Relaxed structures from a DFT study of P on Cd's site in CdSe (P63mc)

They can include metastable forms and reference structures, such as a clean host or a free molecule. Learned potentials proposed many of the starting structures, and made any amorphous part.

A periodic cell (Cd23PSe24, charge +3), relaxed in r2SCAN+rVV10:
48
Lattice="8.6326 0 -7.0431 -4.3163 7.476 -7.0431 4.3163 7.476 7.0431" pbc="T T T"
Se 2.125 8.733 -7.979
Se 6.45 8.699 -7.977
Se 4.272 4.989 -7.933
P 8.628 2.485 -7.039
Cd 6.367 6.237 -7.035
Cd 2.129 6.252 -7.015
Cd 8.608 9.918 -7.011
Cd 4.295 9.956 -7.03
Cd 6.51 13.586 -7.031
Cd 4.245 2.594 -6.926
Se 8.648 2.506 -4.766
Se 2.136 6.247 -4.367
Se 6.455 6.25 -4.427
Se 8.642 9.945 -4.364
Se 0.031 9.986 -4.428
Se 4.321 9.979 -4.399
Se 6.483 13.698 -4.426
Se 4.294 2.519 -4.31
Se -2.155 6.202 -4.309
Cd 6.412 1.192 -3.565
Cd 0.032 4.922 -3.594
Cd 8.609 5.092 -3.564
Cd -2.044 8.697 -3.562
Cd 4.303 5.039 -3.521
Cd 2.18 8.735 -3.507
Cd 6.464 8.737 -3.511
Cd 8.604 12.428 -3.525
Cd 0.061 12.454 -3.519
Cd 4.333 12.455 -3.505
Se 4.344 5.015 -0.886
Se 8.648 4.976 -0.936
Se 2.108 8.645 -0.866
Se 6.545 8.72 -0.87
Se 0.009 12.409 -0.885
Se 4.279 12.511 -0.864
Se 1.834 1.393 -0.737
Se 0.014 4.623 -0.738
Se 11.09 8.917 -0.728
Cd 4.305 9.952 -0.126
Cd 4.359 2.573 0.005
Cd 6.512 6.238 0.029
Cd 2.266 6.217 0.118
Cd 2.1 13.59 0.117
Se 4.325 9.965 2.552
Se 2.195 6.243 2.738
Se 6.509 6.25 2.677
Cd 6.42 8.732 3.457
Cd 2.205 8.775 3.452

A periodic cell (Cd23PSe24, charge +1), relaxed in r2SCAN+rVV10:
48
Lattice="8.6326 0 -7.0431 -4.3163 7.476 -7.0431 4.3163 7.476 7.0431" pbc="T T T"
Cd 4.309 4.987 -10.548
Cd 2.151 8.727 -10.539
Cd 6.5 8.722 -10.506
Se 4.307 4.982 -7.905
Se 2.09 8.743 -7.901
Se 6.462 8.701 -7.878
Cd 4.308 2.501 -7.024
P 8.576 2.505 -7.016
Cd -2.22 6.235 -6.998
Cd 2.145 6.243 -7.028
Cd 6.486 6.184 -7.041
Cd 4.289 9.966 -7.024
Cd 8.617 9.969 -7.022
Cd 6.462 13.696 -7.012
Se 4.308 2.487 -4.372
Se 8.657 2.478 -4.387
Se -2.164 6.243 -4.364
Se 2.157 6.245 -4.385
Se 6.484 6.229 -4.402
Se -0.006 9.973 -4.372
Se 4.311 9.986 -4.38
Se 8.627 9.976 -4.378
Se 6.471 13.722 -4.381
Cd 0.005 4.978 -3.58
Cd 4.321 4.997 -3.542
Cd 8.621 4.993 -3.489
Cd 2.163 8.735 -3.513
Cd 6.467 8.727 -3.529
Cd 4.313 12.478 -3.505
Se 0.032 4.85 -0.889
Se 4.315 5.002 -0.895
Se 8.615 4.994 -0.852
Se 2.126 8.7 -0.871
Se 6.478 8.734 -0.879
Se 10.873 8.759 -0.886
Se -0.026 12.461 -0.868
Se 4.275 12.518 -0.859
Se 1.937 1.381 -0.811
Cd 4.292 9.984 -0.054
Cd 4.281 2.55 0.044
Cd 2.175 6.221 0.024
Cd 6.455 6.253 0.024
Se 4.294 9.977 2.595
Se 2.144 6.218 2.658
Se 6.462 6.25 2.678
Cd 4.311 4.991 3.533
Cd 2.157 8.723 3.466
Cd 6.432 8.749 3.486

A periodic cell (Cd23PSe24, charge -1), relaxed in r2SCAN+rVV10:
48
Lattice="8.6326 0 -7.0431 -4.3163 7.476 -7.0431 4.3163 7.476 7.0431" pbc="T T T"
Cd 4.335 4.996 -10.597
Se 6.455 8.722 -7.959
Se 4.305 4.994 -7.947
Se 2.169 8.719 -7.899
Cd -2.085 6.336 -7.112
Cd -0.088 9.846 -7.101
Cd 8.614 9.941 -7.06
Cd 4.332 9.981 -7.06
Cd 6.528 13.694 -7.054
Cd 4.307 2.527 -7.007
Cd 2.158 6.224 -7.048
Cd 6.476 6.202 -7.042
P 7.826 2.936 -6.74
Se 4.278 2.485 -4.37
Se 8.614 2.505 -4.401
Se -2.124 6.203 -4.434
Se 2.176 6.229 -4.397
Se 6.474 6.265 -4.393
Se 0.026 9.97 -4.421
Se 4.333 9.976 -4.405
Se 8.652 9.963 -4.407
Se 6.484 13.739 -4.401
Cd -2.147 8.711 -3.587
Cd 6.459 1.289 -3.499
Cd 0.018 4.947 -3.531
Cd 4.339 4.981 -3.511
Cd 8.605 4.985 -3.501
Cd 2.169 8.727 -3.523
Cd 6.489 8.743 -3.495
Cd 0.001 12.443 -3.5
Cd 4.33 12.47 -3.529
Cd 2.218 1.195 -3.312
Se 4.355 4.929 -0.865
Se 8.637 5.006 -0.853
Se 0.014 5.055 -0.892
Se 2.159 8.7 -0.874
Se 6.452 8.727 -0.859
Se 10.677 8.689 -0.899
Se 0.056 12.445 -0.855
Se 4.336 12.426 -0.881
Se 1.971 1.335 -0.749
Cd 2.216 6.193 -0.002
Cd 6.466 6.241 0.019
Cd 4.3 9.947 0.04
Se 2.154 6.209 2.649
Se 6.473 6.234 2.664
Se 4.385 9.924 2.672
Cd 2.2 8.718 3.507

A periodic cell (Cd23PSe24, atomic moments summing to 0.5 μB), relaxed in r2SCAN+rVV10:
48
Lattice="8.6326 0 -7.0431 -4.3163 7.476 -7.0431 4.3163 7.476 7.0431" pbc="T T T"
Cd 4.324 5.005 -10.575
Cd 2.168 8.748 -10.51
Se 4.3 4.987 -7.925
Se 2.141 8.738 -7.875
Se 6.468 8.724 -7.886
Cd -2.141 6.334 -7.086
Cd -0.091 9.907 -7.051
Cd 2.15 6.235 -7.031
Cd 6.452 6.224 -7.029
Cd 4.31 9.994 -7.033
Cd 8.628 9.985 -7.042
P 8.132 2.758 -6.842
Se 4.326 2.478 -4.399
Se -2.144 6.227 -4.414
Se 2.163 6.225 -4.382
Se 6.481 6.214 -4.39
Se 0.019 9.972 -4.394
Se 4.324 9.975 -4.384
Se 8.638 9.978 -4.394
Se 6.481 13.743 -4.393
Se 8.675 2.483 -4.31
Cd -0.004 4.932 -3.609
Cd 4.319 4.968 -3.515
Cd 8.623 4.984 -3.458
Cd -2.099 8.7 -3.484
Cd 2.166 8.724 -3.516
Cd 6.481 8.714 -3.541
Cd 0.001 12.46 -3.507
Cd 4.329 12.474 -3.517
Cd 2.217 1.226 -3.397
Se -0.052 4.917 -0.91
Se 4.321 4.951 -0.87
Se 2.123 8.671 -0.87
Se 6.448 8.705 -0.896
Se 10.768 8.797 -0.937
Se 0.019 12.481 -0.862
Se 4.308 12.467 -0.871
Se 1.984 1.35 -0.801
Se 8.648 5.03 -0.823
Cd 2.157 6.165 0.005
Cd 6.449 6.232 0.034
Cd 10.833 6.284 0.008
Cd 4.284 9.959 -0.039
Cd 8.573 9.977 0.002
Se 2.143 6.207 2.647
Se 4.383 9.919 2.605
Se 6.473 6.239 2.672
Cd 2.193 8.731 3.421

A periodic cell (Cd23PSe24, charge +2, atomic moments summing to 0.7 μB), relaxed in r2SCAN+rVV10:
48
Lattice="8.6326 0 -7.0431 -4.3163 7.476 -7.0431 4.3163 7.476 7.0431" pbc="T T T"
Se 4.285 4.989 -7.918
Se 2.099 8.745 -7.924
Se 6.452 8.702 -7.914
Cd 4.287 2.545 -6.981
P 8.609 2.499 -7.027
Cd 2.134 6.247 -7.018
Cd 6.424 6.206 -7.024
Cd 4.284 9.965 -7.014
Cd 8.611 9.954 -7.013
Cd 6.485 13.671 -7.011
Se 8.641 2.497 -4.533
Se 2.143 6.244 -4.371
Se 6.466 6.238 -4.401
Se -0.002 9.979 -4.387
Se 4.309 9.985 -4.378
Se 8.627 9.968 -4.368
Se 6.47 13.718 -4.391
Se 4.299 2.499 -4.347
Se -2.164 6.232 -4.341
Cd 0.008 4.955 -3.59
Cd 6.445 1.234 -3.516
Cd 4.307 5.01 -3.53
Cd 8.61 5.031 -3.51
Cd -2.114 8.718 -3.499
Cd 2.161 8.735 -3.511
Cd 6.461 8.731 -3.517
Cd 0.011 12.466 -3.514
Cd 4.314 12.474 -3.503
Cd 8.613 12.456 -3.514
Se 4.317 5.011 -0.886
Se 8.632 4.996 -0.877
Se 2.111 8.679 -0.869
Se 6.506 8.732 -0.871
Se -0.02 12.446 -0.874
Se 4.273 12.517 -0.861
Se 1.895 1.381 -0.79
Se 0.004 4.749 -0.821
Se 10.979 8.847 -0.814
Cd 4.293 9.975 -0.087
Cd 4.305 2.569 0.041
Cd 6.47 6.249 0.03
Cd 2.197 6.22 0.063
Cd 2.089 13.661 0.076
Se 4.299 9.975 2.574
Se 2.155 6.232 2.693
Se 6.471 6.249 2.679
Cd 2.172 8.749 3.457
Cd 6.419 8.746 3.455

A periodic cell (Cd23PSe24, charge -1), relaxed in r2SCAN+rVV10:
48
Lattice="8.6326 0 -7.0431 -4.3163 7.476 -7.0431 4.3163 7.476 7.0431" pbc="T T T"
Cd 2.247 8.683 -10.624
Cd 4.312 5.022 -10.507
Se 2.229 8.712 -7.97
Se 4.234 5.073 -7.875
Se 6.529 8.791 -7.896
Cd 6.524 6.25 -7.167
Cd 4.374 2.563 -7.099
Cd 1.943 6.209 -7.083
Cd 4.341 9.965 -7.026
Cd -3.022 6.724 -6.681
Se 8.729 2.428 -4.559
Se 4.432 2.533 -4.452
Se 6.479 6.3 -4.481
Se 2.167 6.271 -4.42
Se 0.045 10.005 -4.426
Se 8.7 9.996 -4.352
Se 4.349 10.057 -4.385
Se 6.452 13.662 -4.447
Se -2.105 6.207 -4.281
Cd 8.649 5.001 -3.737
Cd 2.226 1.322 -3.607
Cd 4.347 5.027 -3.574
Cd -2.091 8.722 -3.486
Cd 2.204 8.759 -3.526
Cd 6.5 8.765 -3.534
Cd 0.1 5.005 -3.347
Cd 4.32 12.519 -3.329
Se 8.47 4.902 -1.057
Se 2.546 1.218 -1.016
Se 4.284 5.104 -0.926
Se 2.236 8.757 -0.882
Se 6.492 8.8 -0.885
Se -0.123 12.404 -0.92
Se -0.04 4.84 -0.767
Se 10.784 8.611 -0.831
Se 3.999 12.6 -0.746
Cd 10.59 6.084 -0.08
Cd 2.017 6.247 -0.083
Cd 4.484 2.65 -0.028
Cd 6.455 6.298 -0.037
Cd 0.096 9.961 0.045
Cd 4.359 10.131 -0.019
P 0.195 1.626 0.127
Se 2.207 6.279 2.593
Se 6.531 6.269 2.6
Se 4.36 10.028 2.643
Cd 4.371 5.035 3.48
Cd 2.244 8.745 3.565

A periodic cell (Cd23PSe24, charge +1), relaxed in r2SCAN+rVV10:
48
Lattice="8.6326 0 -7.0431 -4.3163 7.476 -7.0431 4.3163 7.476 7.0431" pbc="T T T"
Cd 4.333 5.005 -10.605
Cd 6.443 8.74 -10.597
Se 4.346 5.045 -7.952
Se 2.069 8.761 -7.959
Se 6.448 8.792 -7.964
Cd 6.602 6.251 -7.19
Cd 4.262 9.956 -7.053
Cd 2.181 6.263 -7.046
Cd 4.34 2.634 -6.926
P 8.624 1.014 -6.5
Se 8.631 2.53 -4.739
Se 6.403 6.31 -4.506
Se 6.495 13.731 -4.483
Se -2.126 6.254 -4.413
Se 2.155 6.286 -4.409
Se -0.009 9.982 -4.39
Se 4.332 10.034 -4.419
Se 8.691 9.967 -4.372
Se 4.311 2.512 -4.295
Cd 6.516 1.246 -3.554
Cd 8.604 5.262 -3.639
Cd 4.304 5.051 -3.511
Cd 2.192 8.767 -3.523
Cd 6.487 8.772 -3.534
Cd 0.027 12.465 -3.507
Cd 4.344 12.527 -3.549
Cd 0.03 5.139 -3.317
Se 8.563 4.961 -1.007
Se 4.267 5.074 -0.871
Se 2.181 8.759 -0.877
Se 6.596 8.77 -0.877
Se -0.005 12.49 -0.871
Se 4.356 12.487 -0.914
Se 1.886 1.375 -0.763
Se -0.009 4.746 -0.758
Se 11.034 8.861 -0.763
Cd 1.993 6.24 -0.076
Cd 10.698 6.202 -0.106
Cd 4.3 2.626 0.043
Cd 6.459 6.272 -0.015
Cd 0.009 9.986 0.001
Cd 4.372 9.978 -0.04
Cd 2.214 13.681 -0.021
Se 2.227 6.296 2.619
Se 6.478 6.281 2.648
Se 4.348 10.158 2.608
Cd 2.297 8.794 3.445
Cd 6.374 8.775 3.454

A periodic cell (Cd23PSe24, atomic moments summing to 0.5 μB), relaxed in r2SCAN+rVV10:
48
Lattice="8.6326 0 -7.0431 -4.3163 7.476 -7.0431 4.3163 7.476 7.0431" pbc="T T T"
Cd 4.338 5.029 -10.588
Se 4.333 5.063 -7.939
Se 2.12 8.748 -7.941
Se 6.483 8.753 -7.92
Cd 6.607 6.212 -7.137
Cd -2.139 6.294 -7.06
Cd 4.299 9.965 -7.064
Cd 4.304 2.593 -7.034
Cd 2.149 6.247 -7.045
P 8.637 1.406 -6.65
Se 8.658 2.539 -4.479
Se 6.451 6.294 -4.464
Se 4.33 2.529 -4.384
Se -2.115 6.249 -4.409
Se 2.15 6.266 -4.399
Se -0.001 9.998 -4.392
Se 4.324 10.026 -4.419
Se 8.649 10.006 -4.409
Se 6.487 13.735 -4.448
Cd 2.119 1.315 -3.569
Cd 8.632 5.115 -3.612
Cd 6.494 1.257 -3.541
Cd 4.325 5.038 -3.53
Cd -2.151 8.719 -3.508
Cd 2.183 8.759 -3.532
Cd 6.482 8.767 -3.542
Cd 4.334 12.517 -3.528
Cd 0.023 5.073 -3.341
Se 8.592 4.969 -0.954
Se 2.139 1.353 -0.858
Se 4.289 5.08 -0.885
Se 2.161 8.737 -0.886
Se 6.501 8.765 -0.89
Se 10.785 8.76 -0.882
Se 0.007 12.513 -0.886
Se 4.313 12.481 -0.891
Se -0.009 4.721 -0.769
Cd 1.999 6.212 -0.081
Cd 10.737 6.221 -0.062
Cd 4.355 2.624 0.021
Cd 6.48 6.27 -0.014
Cd 0.019 10.014 -0.021
Cd 4.321 9.985 -0.009
Se 2.194 6.291 2.598
Se 6.482 6.285 2.642
Se 4.324 10.086 2.63
Cd 4.323 5.02 3.512
Cd 2.206 8.781 3.474

A periodic cell (Cd47PSe48, charge +3), relaxed in r2SCAN+rVV10:
96
Lattice="0 0 14.0861 12.9489 7.476 0 0 14.9521 0" pbc="T T T"
Cd 6.499 6.238 0.035
P 12.945 9.962 0.012
Cd 6.438 13.717 0.034
Cd 12.944 17.398 0.035
Cd 4.372 2.596 0.053
Cd 2.286 6.216 0.087
Cd 8.561 10.08 0.088
Cd 2.081 13.578 0.09
Cd 10.655 13.695 0.056
Cd 10.85 21.053 0.059
Se 0 2.489 2.277
Se 4.316 9.965 2.638
Se 8.632 17.441 2.629
Se 4.339 2.522 2.659
Se 2.195 6.227 2.684
Se 6.485 6.233 2.666
Se -0.001 9.953 2.666
Se 8.612 9.998 2.685
Se 2.138 13.67 2.686
Se 6.461 13.709 2.665
Se 10.749 13.706 2.66
Se 10.806 21.144 2.662
Cd 10.688 8.652 3.482
Cd 12.939 12.584 3.486
Cd 2.273 16.139 3.487
Cd 4.358 4.997 3.602
Cd 2.167 8.747 3.563
Cd 6.444 8.713 3.564
Cd 4.334 12.434 3.564
Cd 8.595 12.486 3.604
Cd 6.5 16.193 3.554
Cd 10.778 16.218 3.555
Cd 8.617 19.911 3.556
Cd 12.94 19.888 3.605
Se 2.148 1.25 6.107
Se 10.802 8.724 6.104
Se 12.947 12.443 6.106
Se 4.317 4.977 6.227
Se 2.163 8.711 6.196
Se 6.479 8.728 6.197
Se 4.305 12.456 6.197
Se 8.635 12.459 6.229
Se 6.465 16.204 6.188
Se 10.787 16.181 6.189
Se 8.645 19.935 6.19
Se 12.945 19.934 6.23
Cd 0 2.487 6.962
Cd 2.145 6.221 7.049
Cd 6.489 6.234 7.051
Cd 10.787 6.244 7.062
Cd 4.316 9.964 7.074
Cd 8.646 9.956 7.052
Cd 2.159 13.717 7.053
Cd 6.46 13.712 7.052
Cd 10.806 13.696 7.062
Cd 4.304 17.43 7.062
Cd 8.633 17.44 7.054
Cd 12.947 17.424 7.053
Se 0 2.486 9.62
Se 2.141 6.225 9.718
Se 6.486 6.236 9.695
Se 10.785 6.249 9.729
Se 0.002 9.948 9.696
Se 8.643 9.947 9.721
Se 4.315 9.963 9.724
Se 2.165 13.717 9.722
Se 6.459 13.706 9.696
Se 10.813 13.693 9.729
Se 4.299 17.424 9.729
Se 8.633 17.438 9.704
Cd 2.122 1.254 10.478
Cd 0.009 4.94 10.474
Cd 4.33 4.989 10.498
Cd 10.82 8.743 10.48
Cd -0.001 12.439 10.499
Cd 8.617 12.462 10.498
Cd 2.157 8.726 10.577
Cd 6.465 8.713 10.576
Cd 4.323 12.45 10.576
Cd 6.485 16.188 10.558
Cd 10.79 16.203 10.558
Cd 8.622 19.924 10.556
Se 4.348 5.002 13.156
Se 8.661 5.013 13.211
Se 2.139 8.656 13.228
Se 6.526 8.729 13.227
Se 4.269 12.493 13.228
Se 8.585 12.472 13.156
Se 10.802 16.138 13.212
Se 6.417 16.202 13.212
Se 12.947 19.88 13.157
Se 1.833 1.414 13.342
Se 0 4.612 13.339
Se 11.104 8.903 13.343
Cd 4.312 9.96 14.083
Cd 8.628 17.434 14.073

A periodic cell (Cd47PSe48, charge +1), relaxed in r2SCAN+rVV10:
96
Lattice="0 0 14.0861 12.9489 7.476 0 0 14.9521 0" pbc="T T T"
Cd 6.424 6.247 0.021
Cd 6.495 13.726 0.025
Cd 4.265 2.629 0.081
Cd 8.657 10.103 0.096
P 12.937 8.461 0.563
Se 12.931 9.971 2.314
Se 2.213 6.274 2.569
Se 4.328 9.994 2.64
Se 2.149 13.693 2.616
Se 10.706 13.746 2.559
Se 12.937 17.437 2.62
Se 8.594 17.464 2.635
Se 10.767 21.164 2.618
Se 4.268 2.497 2.695
Se 6.45 6.24 2.665
Se 8.656 9.974 2.707
Se 6.467 13.712 2.667
Cd 12.932 12.742 3.417
Cd 2.104 1.218 3.507
Cd 8.604 4.994 3.548
Cd 6.463 8.732 3.54
Cd 10.816 8.687 3.512
Cd 2.164 8.751 3.506
Cd 6.457 16.205 3.537
Cd 10.76 16.223 3.497
Cd 12.934 19.925 3.497
Cd 4.302 4.996 3.569
Cd 4.31 12.475 3.552
Cd 8.619 12.477 3.572
Se 12.929 12.422 6.035
Se 2.13 1.245 6.142
Se 2.149 8.723 6.148
Se 10.793 8.72 6.146
Se 10.775 16.193 6.141
Se 4.292 4.981 6.204
Se 8.623 4.99 6.191
Se 6.482 8.738 6.185
Se 4.292 12.464 6.193
Se 8.627 12.457 6.206
Se 6.435 16.207 6.181
Se 12.931 19.948 6.152
Cd 2.096 6.222 7.008
Cd 6.457 6.243 7.046
Cd 12.936 9.968 7.034
Cd 6.459 13.715 7.049
Cd 10.817 13.698 7.022
Cd 8.617 17.433 7.028
Cd 12.934 17.449 7.009
Cd 4.279 2.488 7.084
Cd 10.784 6.231 7.067
Cd 4.305 9.958 7.052
Cd 8.645 9.963 7.082
Cd 2.131 13.709 7.062
Se 4.254 2.473 9.747
Se 2.116 6.249 9.659
Se 6.438 6.247 9.692
Se 10.787 6.248 9.727
Se 8.681 9.946 9.748
Se 4.328 9.98 9.699
Se 12.94 10.13 9.664
Se 2.141 13.729 9.725
Se 6.491 13.723 9.693
Se 10.811 13.725 9.668
Se 12.942 17.44 9.66
Se 8.604 17.457 9.682
Cd 2.028 1.278 10.518
Cd 4.267 5.001 10.538
Cd 8.593 4.996 10.541
Cd 10.904 8.748 10.52
Cd 4.332 12.477 10.544
Cd 8.657 12.474 10.542
Cd 10.769 16.215 10.543
Cd 2.159 8.732 10.553
Cd 6.479 8.731 10.586
Cd 6.458 16.21 10.581
Cd 12.94 19.903 10.563
Cd 12.941 12.598 10.773
Se 8.559 4.971 13.192
Se 4.252 5.055 13.191
Se 6.582 8.745 13.24
Se 2.166 8.751 13.199
Se 4.363 12.445 13.194
Se 8.662 12.526 13.193
Se 6.343 16.223 13.235
Se 10.753 16.218 13.191
Se 12.932 19.951 13.207
Se 1.89 1.345 13.34
Se 11.04 8.827 13.342
Se 12.938 12.202 13.327
Cd 1.99 6.234 13.986
Cd 2.211 13.643 14.043
Cd 10.93 13.7 13.971
Cd 10.709 21.127 14.048
Cd 4.36 9.941 14.083
Cd 8.566 17.418 14.074
Cd 12.931 17.444 14.058

A periodic cell (Cd47PSe48, atomic moments summing to 0.5 μB), relaxed in r2SCAN+rVV10:
96
Lattice="0 0 14.0861 12.9489 7.476 0 0 14.9521 0" pbc="T T T"
Cd 2.17 6.169 0.01
Cd 6.468 6.213 0.006
Cd 4.278 9.958 0
Cd 8.579 9.971 0.001
Cd 6.455 13.714 0.005
Cd 10.762 13.718 0.011
Cd 8.623 17.463 0.001
Cd 12.947 17.452 0.006
Cd 10.841 21.205 0.007
P 12.407 10.267 0.204
Se 10.801 6.258 2.65
Se 4.318 9.957 2.647
Se 8.643 9.961 2.644
Se 2.174 13.692 2.617
Se 4.344 17.441 2.627
Se 8.646 17.448 2.648
Se 0.053 2.473 2.722
Se 2.144 6.211 2.652
Se 6.473 6.224 2.652
Se 0.003 9.973 2.653
Se 6.474 13.705 2.652
Se 10.798 13.699 2.653
Cd 4.314 4.971 3.522
Cd 8.645 4.992 3.514
Cd 2.157 8.712 3.516
Cd 6.479 8.717 3.521
Cd 0.014 12.474 3.514
Cd 4.314 12.452 3.522
Cd 8.63 12.456 3.519
Cd 2.235 16.157 3.54
Cd 6.488 16.201 3.527
Cd 10.798 16.198 3.526
Cd 10.802 8.743 3.559
Cd 12.94 12.452 3.567
Se 0.003 4.99 6.206
Se 4.322 4.975 6.171
Se 2.161 8.713 6.165
Se 6.474 8.715 6.168
Se 10.787 8.715 6.198
Se 0.014 12.457 6.164
Se 4.321 12.452 6.17
Se 8.633 12.458 6.167
Se 2.187 16.181 6.18
Se 6.485 16.196 6.174
Se 10.796 16.196 6.174
Se 8.64 19.932 6.163
Cd 0.022 2.478 7.013
Cd 6.482 6.222 7.045
Cd 0.008 9.966 7.046
Cd 4.316 9.961 7.047
Cd 8.622 9.971 7.047
Cd 6.474 13.704 7.047
Cd 10.801 21.163 7.045
Cd 2.176 6.229 7.059
Cd 2.168 13.695 7.069
Cd 10.781 13.709 7.055
Cd 4.331 17.439 7.067
Cd 8.64 17.444 7.053
Se 0.065 2.443 9.657
Se 2.168 6.219 9.706
Se 6.479 6.218 9.691
Se 0.007 9.965 9.692
Se 4.315 9.956 9.694
Se 8.63 9.966 9.694
Se 2.17 13.71 9.71
Se 6.472 13.703 9.693
Se 10.789 13.698 9.702
Se 4.32 17.429 9.709
Se 8.641 17.441 9.699
Se 10.801 21.163 9.692
Cd 0.001 4.929 10.482
Cd 10.824 8.727 10.472
Cd 4.327 4.967 10.579
Cd 2.157 8.713 10.579
Cd 6.473 8.709 10.566
Cd 4.32 12.449 10.576
Cd 0.018 12.456 10.579
Cd 8.625 12.458 10.571
Cd 6.483 16.194 10.582
Cd 10.8 16.197 10.574
Cd 8.638 19.933 10.58
Cd 2.207 16.172 10.697
Se 4.324 4.941 13.222
Se 8.66 5.015 13.226
Se 2.13 8.672 13.224
Se 6.439 8.707 13.211
Se 10.766 8.767 13.156
Se 12.902 12.424 13.175
Se 0.032 12.468 13.222
Se 4.301 12.455 13.22
Se 8.614 12.462 13.217
Se 6.463 16.208 13.224
Se 10.783 16.208 13.219
Se 1.968 1.354 13.292
Cd 2.18 13.817 14.039
Cd 4.225 17.364 14.054

A periodic cell (Cd47PSe48, charge +2, atomic moments summing to 0.7 μB), relaxed in r2SCAN+rVV10:
96
Lattice="0 0 14.0861 12.9489 7.476 0 0 14.9521 0" pbc="T T T"
Cd 4.322 2.563 0.047
Cd 6.49 6.242 0.026
Cd 4.314 9.971 0.004
Cd 8.622 10.029 0.049
P 12.945 9.967 0.003
Cd 6.447 13.717 0.027
Cd 10.734 13.67 0.036
Cd 8.627 17.437 -0.001
Cd 12.938 17.414 0.026
Cd 10.829 21.137 0.042
Cd 2.216 6.212 0.051
Cd 2.092 13.654 0.06
Se 0.011 2.487 2.483
Se 4.317 9.969 2.645
Se 8.634 17.443 2.64
Se 4.323 2.507 2.663
Se 2.169 6.226 2.667
Se 6.48 6.235 2.661
Se -0.001 9.962 2.661
Se 8.633 9.982 2.665
Se 2.147 13.699 2.674
Se 6.468 13.709 2.662
Se 10.778 13.7 2.656
Se 10.8 21.172 2.66
Cd 2.163 8.737 3.547
Cd 6.462 8.722 3.547
Cd 10.753 8.696 3.508
Cd 12.944 12.51 3.512
Cd 2.213 16.174 3.524
Cd 6.491 16.197 3.546
Cd 10.785 16.207 3.543
Cd 8.624 19.924 3.544
Cd 4.337 4.999 3.565
Cd 4.325 12.448 3.551
Cd 8.613 12.474 3.563
Cd 12.944 19.911 3.566
Se 2.157 1.247 6.15
Se -0.001 4.981 6.139
Se 10.792 8.722 6.137
Se 4.318 4.983 6.201
Se 2.16 8.719 6.185
Se 6.476 8.729 6.186
Se 4.309 12.461 6.19
Se 8.631 12.462 6.199
Se 6.468 16.203 6.185
Se 10.787 16.189 6.182
Se 8.639 19.935 6.183
Se 12.947 19.935 6.202
Cd 2.157 6.23 7.046
Cd 6.485 6.236 7.049
Cd 8.635 9.968 7.048
Cd 12.947 9.968 6.975
Cd 12.946 17.433 7.05
Cd 4.316 2.492 7.058
Cd 10.789 6.232 7.051
Cd 4.315 9.969 7.063
Cd 2.156 13.706 7.056
Cd 6.466 13.711 7.053
Cd 10.792 13.704 7.054
Cd 8.633 17.442 7.055
Se 12.941 9.97 9.63
Se 4.304 2.484 9.722
Se 2.151 6.232 9.709
Se 6.483 6.237 9.694
Se 10.786 6.239 9.714
Se 4.314 9.97 9.714
Se 8.637 9.961 9.711
Se 2.158 13.717 9.721
Se 6.466 13.71 9.698
Se 10.802 13.7 9.716
Se 8.63 17.441 9.706
Se 12.947 17.433 9.695
Cd 2.125 1.261 10.489
Cd 0.007 4.961 10.487
Cd 4.329 4.993 10.529
Cd 10.806 8.734 10.492
Cd 8.62 12.465 10.534
Cd 12.944 19.92 10.533
Cd 2.156 8.73 10.574
Cd 6.466 8.72 10.573
Cd 4.32 12.458 10.575
Cd 6.478 16.194 10.571
Cd 10.787 16.203 10.567
Cd 8.624 19.929 10.566
Se 4.33 4.999 13.181
Se 8.657 5.011 13.219
Se 2.143 8.679 13.225
Se 6.517 8.736 13.224
Se 4.269 12.498 13.226
Se 8.604 12.469 13.185
Se 10.794 16.142 13.219
Se 6.417 16.21 13.223
Se 12.939 19.907 13.185
Se 1.911 1.38 13.285
Se 0.006 4.731 13.265
Se 11.005 8.841 13.268

A periodic cell (Cd23PSe24, charge +1), relaxed in r2SCAN+rVV10:
48
Lattice="8.6326 0 -7.0431 -4.3163 7.476 -7.0431 4.3163 7.476 7.0431" pbc="T T T"
Se 4.312 4.98 -7.919
Se 2.136 8.735 -7.934
Se 6.48 8.705 -7.92
Cd 4.304 2.506 -7.016
P 8.615 2.489 -7.026
Cd -2.178 6.221 -7.017
Cd 2.157 6.241 -7.038
Cd 6.463 6.21 -7.036
Cd 4.314 9.961 -7.039
Cd 8.637 9.961 -7.033
Cd 6.486 13.688 -7.037
Se 8.656 2.482 -4.458
Se 4.309 2.489 -4.374
Se -2.153 6.219 -4.376
Se 2.152 6.236 -4.39
Se 6.474 6.224 -4.401
Se 0.008 9.967 -4.396
Se 4.318 9.97 -4.396
Se 8.63 9.962 -4.386
Se 6.478 13.708 -4.404
Cd 0.01 4.963 -3.556
Cd 6.466 1.237 -3.531
Cd 4.31 4.994 -3.528
Cd 8.626 5.002 -3.515
Cd -2.12 8.703 -3.51
Cd 2.167 8.727 -3.515
Cd 6.47 8.72 -3.522
Cd 0.011 12.458 -3.518
Cd 4.321 12.462 -3.52
Cd 8.628 12.454 -3.521
Se 0.021 4.851 -0.855
Se 4.325 4.995 -0.885
Se 8.637 4.984 -0.879
Se 2.145 8.69 -0.872
Se 6.489 8.721 -0.877
Se 10.878 8.776 -0.857
Se 0.003 12.455 -0.875
Se 4.308 12.488 -0.874
Se 2.032 1.328 -0.824
Cd 4.321 2.527 0.016
Cd 2.183 6.216 0.035
Cd 6.481 6.235 0.012
Cd 4.311 9.973 -0.043
Se 4.315 9.964 2.606
Se 2.161 6.224 2.671
Se 6.476 6.237 2.662
Cd 2.166 8.732 3.485
Cd 6.451 8.728 3.506
